Relaxed structures: PdAg3

A uniaxial stress strained PdAg3 along [001]. Positive strain is tensile. The atoms and the rest of the lattice relaxed, so that the only stress is the imposed one.

PdAg3 (I4/mmm), relaxed in PBE:
{"group": "I4/mmm", "cell": {"a": 4.121, "c": 8.057}, "sites": [["Ag", "2b", 0, 0, 0.5], ["Ag", "4d", 0, 0.5, 0.25], ["Pd", "2a", 0, 0, 0]]}

PdAg3 (I4/mmm), -1.5% uniaxial strain along [001], relaxed in PBE:
{"group": "I4/mmm", "cell": {"a": 4.149, "c": 7.937}, "sites": [["Ag", "2b", 0, 0, 0.5], ["Ag", "4d", 0, 0.5, 0.25], ["Pd", "2a", 0, 0, 0]]}

PdAg3 (I4/mmm), +1.5% uniaxial strain along [001], relaxed in PBE:
{"group": "I4/mmm", "cell": {"a": 4.095, "c": 8.178}, "sites": [["Ag", "2b", 0, 0, 0.5], ["Ag", "4d", 0, 0.5, 0.25], ["Pd", "2a", 0, 0, 0]]}

PdAg3 (I4/mmm), +3% uniaxial strain along [001], relaxed in PBE:
{"group": "I4/mmm", "cell": {"a": 4.071, "c": 8.299}, "sites": [["Ag", "2b", 0, 0, 0.5], ["Ag", "4d", 0, 0.5, 0.25], ["Pd", "2a", 0, 0, 0]]}

PdAg3 (I4/mmm), +3% uniaxial strain along [001], other dimensions held, relaxed in PBE:
{"group": "I4/mmm", "cell": {"a": 4.121, "c": 8.299}, "sites": [["Ag", "2b", 0, 0, 0.5], ["Ag", "4d", 0, 0.5, 0.25], ["Pd", "2a", 0, 0, 0]]}
